Relaxed structures: Co5Pd2Ni

The amount of Cu in Co5Pd2Ni was varied, by putting it in place of one Co atom (site 4 of 5) in cells of 32 and 8 atoms. In each cell the atoms and the lattice relaxed.

Cu substituting for Co (site 4 of 5) in Co5Pd2Ni (R3m), 5% Cu, spin-polarized, relaxed in PBEsol:
{"group": "R3m", "cell": {"a": 5.126, "c": 49.265}, "sites": [["Co", "3a", 0, 0, 0.1277], ["Co", "3a", 0, 0, 0.3723], ["Co", "3a", 0, 0, 0.4997], ["Co", "3a", 0, 0, 0.6276], ["Co", "9b", 0.0002, 0.5001, 0], ["Co", "9b", 0.001, 0.5005, 0.1278], ["Co", "9b", 0.0054, 0.5027, 0.3729], ["Co", "9b", 0.1667, 0.3334, 0.8331], ["Co", "9b", 0.1694, 0.3388, 0.9603], ["Cu", "3a", 0, 0, 0.9999], ["Ni", "3a", 0, 0, 0.8726], ["Ni", "9b", 0.1669, 0.3338, 0.2059], ["Pd", "3a", 0, 0, 0.25], ["Pd", "3a", 0, 0, 0.7501], ["Pd", "9b", 0, 0.5, 0.7501], ["Pd", "9b", 0.0001, 0.5, 0.25]]}

Cu substituting for Co (site 4 of 5) in Co5Pd2Ni (R3m), 5% Cu, spin-polarized, relaxed in r2SCAN:
{"group": "R3m", "cell": {"a": 5.16, "c": 49.797}, "sites": [["Co", "3a", 0, 0, 0.1278], ["Co", "3a", 0, 0, 0.3726], ["Co", "3a", 0, 0, 0.4998], ["Co", "3a", 0, 0, 0.6271], ["Co", "9b", 0.0025, 0.5012, 0.1279], ["Co", "9b", 0.0092, 0.5046, 0.3731], ["Co", "9b", 0.1668, 0.3335, 0.8332], ["Co", "9b", 0.1668, 0.3336, 0.3333], ["Co", "9b", 0.1715, 0.3429, 0.9601], ["Cu", "3a", 0, 0, 0.9999], ["Ni", "3a", 0, 0, 0.8726], ["Ni", "9b", 0.1673, 0.3346, 0.2058], ["Pd", "3a", 0, 0, 0.2494], ["Pd", "3a", 0, 0, 0.7506], ["Pd", "9b", 0, 0.5, 0.7501], ["Pd", "9b", 0, 0.5, 0.2499]]}

Cu substituting for Co (site 4 of 5) in Co5Pd2Ni (R3m), 20% Cu, spin-polarized, relaxed in PBEsol:
8
Lattice="-2.5635 0 0 1.2817 -2.22 0 1.2817 0.74 16.5386" pbc="T T T"
Co 0 0 0.013
Co -1.282 -0.74 1.918
Pd 0 -1.48 4.104
Co 0 0 6.252
Cu 1.282 -0.74 8.272
Co 0 -1.48 10.293
Pd 0 0 12.429
Ni 1.282 -0.74 14.605

Cu substituting for Co (site 4 of 5) in Co5Pd2Ni (R3m), 20% Cu, spin-polarized, relaxed in r2SCAN:
8
Lattice="-2.5826 0 0 1.2913 -2.2366 0 1.2913 0.7455 16.7821" pbc="T T T"
Co 0 0 0.014
Co -1.291 -0.746 1.925
Pd 0 -1.491 4.132
Co 0 0 6.324
Cu 1.291 -0.746 8.395
Co 0 -1.491 10.466
Pd 0 0 12.647
Ni 1.291 -0.746 14.833
